Relaxed structures: KBiHf2O6

In KBiHf2O6, every Hf atom was replaced by Zr or Sn. Each began in the structure of KBiHf2O6, and the atoms and the lattice relaxed within its symmetry.

KBiHf2O6 (P4/mmm), unstable to distortion according to a learned potential, relaxed in r2SCAN (VASP):
{"group": "P4/mmm", "cell": {"a": 4.085, "c": 8.183}, "sites": [["Bi", "1a", 0, 0, 0], ["Hf", "2h", 0.5, 0.5, 0.2512], ["K", "1b", 0, 0, 0.5], ["O", "1c", 0.5, 0.5, 0], ["O", "1d", 0.5, 0.5, 0.5], ["O", "4i", 0, 0.5, 0.2199]]}

KBiZr2O6 (P4/mmm), unstable to distortion according to a learned potential, relaxed in r2SCAN (VASP):
{"group": "P4/mmm", "cell": {"a": 4.125, "c": 8.275}, "sites": [["Bi", "1a", 0, 0, 0], ["K", "1b", 0, 0, 0.5], ["O", "1c", 0.5, 0.5, 0], ["O", "1d", 0.5, 0.5, 0.5], ["O", "4i", 0, 0.5, 0.2163], ["Zr", "2h", 0.5, 0.5, 0.2502]]}

KBiSn2O6 (P4/mmm), unstable to distortion according to a learned potential, relaxed in r2SCAN (VASP):
{"group": "P4/mmm", "cell": {"a": 4.056, "c": 8.098}, "sites": [["Bi", "1a", 0, 0, 0], ["K", "1b", 0, 0, 0.5], ["O", "1c", 0.5, 0.5, 0], ["O", "1d", 0.5, 0.5, 0.5], ["O", "4i", 0, 0.5, 0.2186], ["Sn", "2h", 0.5, 0.5, 0.2523]]}

KBiSn2O6 (P4/mmm), unstable to distortion according to a learned potential, relaxed in PBEsol (VASP):
{"group": "P4/mmm", "cell": {"a": 4.054, "c": 8.11}, "sites": [["Bi", "1a", 0, 0, 0], ["K", "1b", 0, 0, 0.5], ["O", "1c", 0.5, 0.5, 0], ["O", "1d", 0.5, 0.5, 0.5], ["O", "4i", 0, 0.5, 0.2164], ["Sn", "2h", 0.5, 0.5, 0.252]]}
